Relaxed structures: ScAgTe2

Films of ScAgTe2 with (11-20) faces were cut to different thicknesses. Each has the bulk's composition, and bare surfaces. Indices refer to the conventional cell of the ordered crystal (R3m). The in-plane lattice was held at the bulk's, and all atoms relaxed.

The (11-20) surface of ScAgTe2 (R3m), 4.2 Å film, relaxed in HSE06:
8
Lattice="7.8717 0.025 0 -2.321 6.9928 0 0 0 15.1039" pbc="T T F"
Te 4.063 3.159 6.223
Te -0.318 5.86 6.197
Ag 6.594 3.465 7.374
Sc 1.907 4.52 7.436
Sc 3.067 1.023 7.668
Ag 5.433 6.962 7.73
Te 0.843 2.363 8.907
Te 2.902 6.655 8.881

The (11-20) surface of ScAgTe2 (R3m), 4.2 Å film, relaxed in PBEsol:
8
Lattice="7.7118 0 0 -2.2958 6.9169 0 0 0 15.1039" pbc="T T F"
Te -0.386 5.797 6.175
Te 4.009 3.081 6.259
Ag 6.488 3.443 7.38
Sc 1.833 4.442 7.399
Sc 2.98 0.983 7.705
Ag 5.34 6.901 7.723
Te 2.861 6.54 8.844
Te 0.762 2.338 8.929

The (11-20) surface of ScAgTe2 (R3m), 4.2 Å film, relaxed in r2SCAN:
8
Lattice="7.8415 0.0107 0 -2.3249 7.0045 0 0 0 15.1039" pbc="T T F"
Te 4.054 3.152 6.231
Te -0.346 5.865 6.19
Ag 6.575 3.465 7.38
Sc 1.885 4.517 7.429
Sc 3.047 1.015 7.675
Ag 5.413 6.967 7.724
Te 0.816 2.363 8.914
Te 2.891 6.654 8.873

The (11-20) surface of ScAgTe2 (R3m), 6.3 Å film, relaxed in HSE06:
12
Lattice="7.8717 0.025 0 -2.321 6.9928 0 0 0 17.2077" pbc="T T F"
Te 3.966 2.657 6.303
Te -0.193 6.231 6.272
Ag 6.231 4.015 6.93
Sc 1.881 4.42 6.876
Sc 3.197 1.031 8.604
Te 0.546 2.581 8.604
Te 3.202 6.241 8.604
Ag -1.849 6.484 8.604
Ag 6.231 4.015 10.278
Sc 1.881 4.42 10.332
Te 3.966 2.657 10.905
Te -0.193 6.231 10.936

The (11-20) surface of ScAgTe2 (R3m), 6.3 Å film, relaxed in PBEsol:
12
Lattice="7.7118 0 0 -2.2958 6.9169 0 0 0 17.2077" pbc="T T F"
Te -0.243 6.197 6.276
Te 3.912 2.639 6.355
Sc 1.774 4.34 6.89
Ag 6.161 3.945 7.088
Sc 3.149 0.998 8.604
Te 0.452 2.485 8.604
Te 3.13 6.125 8.604
Ag -1.82 6.438 8.604
Ag 6.161 3.945 10.12
Sc 1.774 4.34 10.318
Te 3.912 2.639 10.852
Te -0.243 6.197 10.931

The (11-20) surface of ScAgTe2 (R3m), 6.3 Å film, relaxed in r2SCAN:
12
Lattice="7.8415 0.0107 0 -2.3249 7.0045 0 0 0 17.2077" pbc="T T F"
Te 3.968 2.673 6.316
Te -0.225 6.235 6.259
Sc 1.849 4.416 6.87
Ag 6.217 4.012 7.054
Sc 3.19 1.028 8.604
Te 0.521 2.56 8.604
Te 3.177 6.236 8.604
Ag -1.847 6.489 8.604
Ag 6.217 4.012 10.154
Sc 1.849 4.416 10.337
Te 3.968 2.673 10.892
Te -0.225 6.235 10.949

The (11-20) surface of ScAgTe2 (R3m), 8.4 Å film, relaxed in HSE06:
16
Lattice="7.8717 0.025 0 -2.321 6.9928 0 0 0 19.3116" pbc="T T F"
Te -0.199 6.197 6.169
Te 3.968 2.816 6.256
Ag 6.366 3.913 7.038
Sc 1.865 4.481 7.076
Ag -2.132 6.654 8.171
Sc 3.113 1.039 8.302
Te 0.576 2.612 8.696
Te 3.062 6.27 8.824
Te 4.223 2.773 10.487
Te -0.585 6.108 10.616
Sc 1.953 4.535 11.009
Ag -0.972 3.158 11.14
Sc 3.025 0.984 12.235
Ag 7.527 0.417 12.273
Te 0.962 2.701 13.143
Te 2.808 6.312 13.056

The (11-20) surface of ScAgTe2 (R3m), 8.4 Å film, relaxed in PBEsol:
16
Lattice="7.7118 0 0 -2.2958 6.9169 0 0 0 19.3116" pbc="T T F"
Te -0.235 6.15 6.163
Te 3.918 2.787 6.337
Ag 6.26 3.898 7.146
Sc 1.777 4.411 7.109
Ag -2.067 6.57 8.206
Sc 3.04 1.001 8.326
Te 0.484 2.53 8.702
Te 3 6.178 8.84
Te 4.148 2.72 10.472
Te -0.664 5.988 10.609
Sc 1.892 4.459 10.986
Ag -0.919 3.112 11.106
Ag 7.408 0.439 12.166
Sc 2.924 0.953 12.202
Te 2.77 6.246 12.974
Te 0.913 2.692 13.149

The (11-20) surface of ScAgTe2 (R3m), 8.4 Å film, relaxed in r2SCAN:
16
Lattice="7.8415 0.0107 0 -2.3249 7.0045 0 0 0 19.3116" pbc="T T F"
Te -0.219 6.206 6.152
Te 3.969 2.835 6.254
Ag 6.329 3.946 7.115
Sc 1.836 4.478 7.074
Ag -2.108 6.626 8.195
Sc 3.105 1.043 8.28
Te 0.538 2.582 8.67
Te 3.043 6.27 8.821
Te 4.206 2.768 10.491
Te -0.625 6.085 10.642
Sc 1.943 4.546 11.032
Ag -0.945 3.123 11.116
Ag 7.492 0.444 12.196
Sc 2.999 0.975 12.237
Te 2.806 6.337 13.058
Te 0.944 2.704 13.16
